Crystal record: CaAgO2 (C2/m)

CaAgO2 was built from CaAuO2 (C2/m) by replacing Au by Ag.

How was it computed?
Our DFT code relaxed the cell in PBEsol, with our DFT code's soft PAW datasets, plane waves to 420 eV, Gaussian smearing of 0.02 eV.

Computing times, on virtual CPUs of a shared AMD EPYC server
Method | k-points | One run
PBEsol (our DFT code) | 5×5×7 | 22 s on 1 CPU
r2SCAN (our DFT code) | 5×5×7 | 17 s on 1 CPU
One run is the wall time to compute the 8-atom cell from scratch, at fixed geometry with those k-points, plus any analysis of its bands, orbitals and charges, which differs between methods.

A review of the runs doubts the formation energy from vdW-DF2 (SIESTA), as this method may have relaxed the cell to another structure than the given one.

Where are the atoms?
The crystal is monoclinic, C2/m (No. 12), with a = 6.785 Å, b = 9.155 Å, c = 3.384 Å, β = 91.2°. Its sites are O 4h (0, 0.229, 1/2), 4i (0.749, 0, 0.142); Ca 4e (1/4, 1/4, 0); Ag 2c (0, 0, 1/2), 2d (0, 1/2, 1/2). Ca has 6 O at 2.34 to 2.43 Å; Ag has 6 O at 2.07 to 2.79 Å.

What does the calculation predict?
Property | PBEsol
Formation energy (eV/atom) | −1.625
Volume per atom (Å³) | 13.14
Bulk modulus (GPa) | 104
Shear modulus (GPa) | 45
Debye temperature from elasticity (K) | 398

It has no band gap in PBEsol. Local-orbital vdW-DF2 in the program SIESTA disagrees on the volume per atom, giving 14.44 Å³.

What is known of its stability?
At 0 K, PBEsol finds no imaginary vibration at the zone centre. The machine-learned potential MACE-MPA-0 relaxes the crystal into a higher symmetry, or very nearly so.